Relaxed structures: Mg5Zn2O7

In Mg5Zn2O7, every Zn atom was replaced by Cu or Cd. Each began in the structure of Mg5Zn2O7, and the atoms and the lattice relaxed within its symmetry.

Mg5Cd2O7 (I4/mmm), held on the lattice of Mg5Zn2O7, relaxed in PBE (VASP):
{"group": "I4/mmm", "cell": {"a": 3.025, "c": 29.893}, "sites": [["Cd", "4e", 0, 0, 0.1419], ["Mg", "2a", 0, 0, 0], ["Mg", "4e", 0, 0, 0.2849], ["Mg", "4e", 0, 0, 0.432], ["O", "2b", 0, 0, 0.5], ["O", "4e", 0, 0, 0.0662], ["O", "4e", 0, 0, 0.2177], ["O", "4e", 0, 0, 0.3584]]}
